Relaxed structures: CuSiO3

Biaxial strain was applied to CuSiO3 in the (001) plane. Positive strain is tensile. The atoms and the rest of the lattice relaxed, so that the only stress is the imposed one.

CuSiO3 (Pmma), spin-polarized, not the ground state, relaxed in r2SCAN+D3(BJ) (VASP):
{"group": "Pmma", "cell": {"a": 8.612, "b": 2.832, "c": 4.597}, "sites": [["Cu", "2a", 0, 0, 0], ["O", "2e", 0.25, 0, 0.6029], ["O", "4j", 0.0943, 0.5, 0.2172], ["Si", "2f", 0.25, 0.5, 0.4134]]}

CuSiO3 (Pmma), spin-polarized, not the ground state, relaxed in rev-vdW-DF2 (VASP):
{"group": "Pmma", "cell": {"a": 8.609, "b": 2.858, "c": 4.721}, "sites": [["Cu", "2a", 0, 0, 0], ["O", "2e", 0.25, 0, 0.5935], ["O", "4j", 0.0921, 0.5, 0.2166], ["Si", "2f", 0.25, 0.5, 0.4081]]}

CuSiO3 (Pmma), -0.8% biaxial strain in the (001) plane, spin-polarized, not the ground state, relaxed in r2SCAN+D3(BJ) (VASP):
{"group": "Pmma", "cell": {"a": 8.542, "b": 2.809, "c": 4.644}, "sites": [["Cu", "2a", 0, 0, 0], ["O", "2e", 0.25, 0, 0.6043], ["O", "4j", 0.0933, 0.5, 0.2196], ["Si", "2f", 0.25, 0.5, 0.4145]]}

CuSiO3 (Pmma), -0.8% biaxial strain in the (001) plane, spin-polarized, not the ground state, relaxed in rev-vdW-DF2 (VASP):
{"group": "Pmma", "cell": {"a": 8.54, "b": 2.835, "c": 4.769}, "sites": [["Cu", "2a", 0, 0, 0], ["O", "2e", 0.25, 0, 0.5948], ["O", "4j", 0.0911, 0.5, 0.2188], ["Si", "2f", 0.25, 0.5, 0.4091]]}

CuSiO3 (Pmma), -1.6% biaxial strain in the (001) plane, spin-polarized, not the ground state, relaxed in r2SCAN+D3(BJ) (VASP):
{"group": "Pmma", "cell": {"a": 8.473, "b": 2.787, "c": 4.696}, "sites": [["Cu", "2a", 0, 0, 0], ["O", "2e", 0.25, 0, 0.605], ["O", "4j", 0.0924, 0.5, 0.2215], ["Si", "2f", 0.25, 0.5, 0.4151]]}

CuSiO3 (Pmma), -1.6% biaxial strain in the (001) plane, spin-polarized, not the ground state, relaxed in rev-vdW-DF2 (VASP):
{"group": "Pmma", "cell": {"a": 8.471, "b": 2.812, "c": 4.818}, "sites": [["Cu", "2a", 0, 0, 0], ["O", "2e", 0.25, 0, 0.5959], ["O", "4j", 0.0901, 0.5, 0.2208], ["Si", "2f", 0.25, 0.5, 0.41]]}

CuSiO3 (Pmma), -2.4% biaxial strain in the (001) plane, spin-polarized, not the ground state, relaxed in r2SCAN+D3(BJ) (VASP):
{"group": "Pmma", "cell": {"a": 8.404, "b": 2.764, "c": 4.74}, "sites": [["Cu", "2a", 0, 0, 0], ["O", "2e", 0.25, 0, 0.6064], ["O", "4j", 0.0914, 0.5, 0.2237], ["Si", "2f", 0.25, 0.5, 0.4162]]}

CuSiO3 (Pmma), -2.4% biaxial strain in the (001) plane, spin-polarized, not the ground state, relaxed in rev-vdW-DF2 (VASP):
{"group": "Pmma", "cell": {"a": 8.402, "b": 2.789, "c": 4.864}, "sites": [["Cu", "2a", 0, 0, 0], ["O", "2e", 0.25, 0, 0.5972], ["O", "4j", 0.0891, 0.5, 0.2229], ["Si", "2f", 0.25, 0.5, 0.411]]}

CuSiO3 (Pmma), -2.4% biaxial strain in the (001) plane, other dimensions held, spin-polarized, not the ground state, relaxed in r2SCAN+D3(BJ) (VASP):
{"group": "Pmma", "cell": {"a": 8.404, "b": 2.764, "c": 4.598}, "sites": [["Cu", "2a", 0, 0, 0], ["O", "2e", 0.25, 0, 0.6228], ["O", "4j", 0.0918, 0.5, 0.2287], ["Si", "2f", 0.25, 0.5, 0.4264]]}

CuSiO3 (Pmma), -2.4% biaxial strain in the (001) plane, other dimensions held, spin-polarized, not the ground state, relaxed in rev-vdW-DF2 (VASP):
{"group": "Pmma", "cell": {"a": 8.402, "b": 2.789, "c": 4.721}, "sites": [["Cu", "2a", 0, 0, 0], ["O", "2e", 0.25, 0, 0.6135], ["O", "4j", 0.0894, 0.5, 0.2279], ["Si", "2f", 0.25, 0.5, 0.4211]]}
